Computed properties of LiAgBi2Se4 (P2/m)

The starting structure is a calculated one from the Alexandria database (agm004821373).

Method
The geometry is from r2SCAN (VASP, 520 eV cutoff) under symmetry constraints. Single-point runs followed with G0W0@r2SCAN (VASP). Values from PBEsol (VASP) follow a separate relaxation.

Computing times, on virtual CPUs of a shared Intel Xeon server
Method | k-points | One run
r2SCAN (VASP) | 6×10×6 | not given
r2SCAN (GPAW) | 6×10×6 | 11 min on 8 CPUs
PBEsol (VASP) | 6×10×6 | not given
r2SCAN0 (VASP) | 3×4×3 | not given
HSE06 (VASP) | 4×6×4 | not given
G0W0@r2SCAN (VASP) | 2×4×2 | not given
evGW@r2SCAN (VASP) | 2×4×2 | not given
One run is the wall time to compute the 8-atom cell from scratch, at fixed geometry with those k-points, plus any analysis of its bands, orbitals and charges, which differs between methods. Semilocal runs correct the energies, forces and stresses of r2SCAN0 (VASP) for a coarse k-mesh, and a single run's time leaves them out.

The G0W0@r2SCAN gap is rough, as its basis and k-mesh aren't fully converged. Spin-orbit coupling is left out of the properties listed below, though the crystal holds Bi.

Structure
{"space_group": "P2/m (No. 10)", "abc_angstrom": [7.057, 4.142, 7.175], "angles": [90, 110.07, 90], "sites": [["Li", "1a", 0, 0, 0], ["Se", "2m", 0.2381, 0, 0.7457], ["Se", "2n", 0.2387, 0.5, 0.2445], ["Ag", "1f", 0, 0.5, 0.5], ["Bi", "1e", 0.5, 0.5, 0], ["Bi", "1g", 0.5, 0, 0.5]]}

Properties
Property | Method and value
Band gap (eV) | r2SCAN gives 0.58, G0W0@r2SCAN gives 0.72, PBEsol gives 0.15
Formation energy (eV/atom) | r2SCAN gives −0.569, PBEsol gives −0.492
Volume per atom (Å³) | r2SCAN gives 24.62, PBEsol gives 23.68

In r2SCAN the gap is indirect; the valence edge is mainly Se p and Ag d; the conduction edge is mainly Bi p and Se s. evGW@r2SCAN tends to overestimate gaps. The self-consistent evGW@r2SCAN in the program VASP gives a band gap of 0.75 eV. r2SCAN0 typically makes a semiconductor's gap 0.7 eV too wide. The hybrid r2SCAN0 in the program VASP disagrees on the band gap, giving 1.62 eV.

Stability
At 0 K, the machine-learned potential PET-OMat-S finds no imaginary vibration in a supercell of 16 atoms.